Relaxed structures: GeTe

One point defect at a time was put into strained GeTe: Te-on-Ge antisite; Te vacancy; Ge-on-Te antisite. The perfect cell has 32 atoms. Its lattice was held, and the atoms relaxed.

A neutral Te-on-Ge antisite in GeTe (R3m), under +1.6% of biaxial strain in the (0001) plane, 32-atom cell, spin-polarized, relaxed in PBEsol (GPAW):
{"group": "R3m", "cell": {"a": 16.918, "c": 10.282}, "sites": [["Ge", "9b", 0.0826, 0.1653, 0.6649], ["Ge", "9b", 0.1674, 0.3349, 0.3392], ["Ge", "9b", 0.1678, 0.0839, 0.3308], ["Ge", "18c", 0.0004, 0.2519, 0.9979], ["Te", "3a", 0, 0, 0.0065], ["Te", "3a", 0, 0, 0.5204], ["Te", "9b", 0, 0.5, 0.5202], ["Te", "9b", 0.0848, 0.1695, 0.1904], ["Te", "9b", 0.178, 0.089, 0.8476], ["Te", "18c", 0.0849, 0.4174, 0.1903]]}

A neutral Te vacancy in GeTe (R3m), under +1.6% of biaxial strain in the (0001) plane, 32-atom cell, relaxed in PBEsol (GPAW):
31
Lattice="0 0 -10.2823 8.4592 4.8839 3.4274 8.4592 -4.8839 -3.4274" pbc="T T T"
Te 4.262 -2.454 -11.958
Te 12.63 -2.454 -11.958
Te 8.446 -2.396 -11.942
Ge 10.785 -3.54 -10.258
Ge 4.29 -0.205 -10.11
Ge 12.602 -0.205 -10.11
Ge 8.446 -0.018 -9.976
Te 2.131 -1.225 -8.523
Te 6.342 -1.225 -8.499
Te 10.55 -1.225 -8.499
Te 14.761 -1.225 -8.523
Te 8.446 2.484 -8.465
Ge 8.446 -3.175 -6.803
Ge 14.567 1.344 -6.831
Ge 6.129 1.26 -6.664
Ge 10.763 1.26 -6.664
Ge 8.446 4.875 -6.546
Te 4.204 0.007 -5.074
Te 12.689 0.007 -5.074
Te 8.446 0.061 -5.106
Te 6.354 -3.662 -5.035
Te 10.539 -3.662 -5.035
Ge 1.457 -0.838 -3.373
Ge 15.436 -0.838 -3.373
Ge 8.446 2.201 -3.408
Ge 6.471 -1.06 -3.231
Ge 10.421 -1.06 -3.231
Ge 4.222 2.437 -3.121
Ge 12.671 2.437 -3.121
Te 6.337 1.247 -1.646
Te 10.555 1.247 -1.646

A neutral Ge-on-Te antisite in GeTe (R3m), under +1.6% of biaxial strain in the (0001) plane, 32-atom cell, relaxed in PBEsol (GPAW):
{"group": "R3m", "cell": {"a": 16.918, "c": 10.282}, "sites": [["Ge", "3a", 0, 0, 0.5088], ["Ge", "3a", 0, 0, 0.998], ["Ge", "9b", 0.0754, 0.1507, 0.6483], ["Ge", "9b", 0.1609, 0.0805, 0.3424], ["Ge", "9b", 0.1671, 0.3341, 0.3321], ["Ge", "18c", 0.002, 0.2503, 0.0008], ["Te", "9b", 0.0837, 0.1675, 0.1894], ["Te", "9b", 0.1658, 0.0829, 0.855], ["Te", "9b", 0.1684, 0.3369, 0.8587], ["Te", "18c", 0.0005, 0.2494, 0.5244]]}
